Relaxed structures: WO3

Biaxial strain was applied to WO3 in the (10-10) plane. Positive strain is tensile. The atoms and the rest of the lattice relaxed, so that the only stress is the imposed one.

WO3 (P6/mmm), -1% biaxial strain in the (10-10) plane, relaxed in PBEsol (Quantum ESPRESSO):
{"group": "Cmmm", "cell": {"a": 7.329, "b": 12.865, "c": 3.77}, "sites": [["O", "2c", 0, 0.5, 0.5], ["O", "4f", 0.25, 0.25, 0.5], ["O", "4i", 0, 0.213, 0], ["O", "8p", 0.1792, 0.3927, 0], ["W", "2b", 0, 0.5, 0], ["W", "4e", 0.25, 0.25, 0]]}

WO3 (P6/mmm), -2% biaxial strain in the (10-10) plane, relaxed in PBEsol (Quantum ESPRESSO):
{"group": "Cmmm", "cell": {"a": 7.255, "b": 12.907, "c": 3.732}, "sites": [["O", "2c", 0, 0.5, 0.5], ["O", "4f", 0.25, 0.25, 0.5], ["O", "4i", 0, 0.2113, 0], ["O", "8p", 0.1799, 0.3925, 0], ["W", "2b", 0, 0.5, 0], ["W", "4e", 0.25, 0.25, 0]]}

WO3 (P6/mmm), -3% biaxial strain in the (10-10) plane, relaxed in PBEsol (Quantum ESPRESSO):
{"group": "Cmmm", "cell": {"a": 7.181, "b": 12.951, "c": 3.694}, "sites": [["O", "2c", 0, 0.5, 0.5], ["O", "4f", 0.25, 0.25, 0.5], ["O", "4i", 0, 0.2095, 0], ["O", "8p", 0.1806, 0.3923, 0], ["W", "2b", 0, 0.5, 0], ["W", "4e", 0.25, 0.25, 0]]}

WO3 (P6/mmm), -3% biaxial strain in the (10-10) plane, other dimensions held, relaxed in PBEsol (Quantum ESPRESSO):
{"group": "Cmmm", "cell": {"a": 7.181, "b": 12.823, "c": 3.694}, "sites": [["O", "2c", 0, 0.5, 0.5], ["O", "4f", 0.25, 0.25, 0.5], ["O", "4i", 0, 0.2092, 0], ["O", "8p", 0.182, 0.393, 0], ["W", "2b", 0, 0.5, 0], ["W", "4e", 0.25, 0.25, 0]]}
